Computed properties of Ga3ScAl2N6 (P31m)

Ga3ScAl2N6 was built from GaAlN2 (P3m1; itself made from GaN by substitution) by replacing 33.3% of the Al by Sc in an ordered pattern.

How was it computed?
We optimised the atoms and lattice with plane-wave PBEsol in Quantum ESPRESSO, keeping the symmetry. We then ran G0W0@PBE (VASP) on the result. For comparison we relaxed it with the machine-learned potential PET-OMat-S.

Computing times, on virtual CPUs of a shared server
Method | k-points | One run
PBEsol (Quantum ESPRESSO) | 5×5×5 | 3 min on 4 CPUs
SCAN (VASP) | 5×5×5 | not given
HSE06 (VASP) | 3×3×3 | not given
G0W0@PBE (VASP) | 2×2×2 | not given
PET-OMat-S | n/a | under 1 s on 1 CPU
One run is the wall time to compute the 12-atom cell from scratch, at fixed geometry with those k-points, plus any analysis of its bands, orbitals and charges, which differs between methods.

The G0W0@PBE gap is rough, as its k-mesh is coarse.

Where are the atoms?
data_Ga3ScAl2N6
_symmetry_space_group_name_H-M 'P31m'
_symmetry_Int_Tables_number 157
_cell_length_a 5.583
_cell_length_b 5.583
_cell_length_c 5.105
_cell_angle_alpha 90
_cell_angle_beta 90
_cell_angle_gamma 120
loop_
_atom_site_label
_atom_site_fract_x
_atom_site_fract_y
_atom_site_fract_z
N1 0 0.3608 0.8811
N2 0 0 0.4001
N3 0.3333 0.6667 0.3679
Sc1 0 0 0.9842
Al1 0.3333 0.6667 0.9953
Ga1 0 0.3417 0.4987

What is known of its stability?
At 0 K, PET-OMat-S finds no imaginary vibration in a supercell of 24 atoms.

What does the calculation predict?
Property | Method and value
Band gap (eV) | PBEsol gives 2.73, G0W0@PBE gives 3.94
Formation energy (eV/atom) | PBEsol gives −1.077, PET-OMat-S gives −1.010
Volume per atom (Å³) | PBEsol gives 11.48, PET-OMat-S gives 11.78
Bulk modulus (GPa) | PET-OMat-S gives 169
Harmonic-mean electron mass (m_e) | PBEsol gives 0.238

In PBEsol the gap is direct; the valence edge is mainly N p; the conduction edge is mainly N s and Ga s.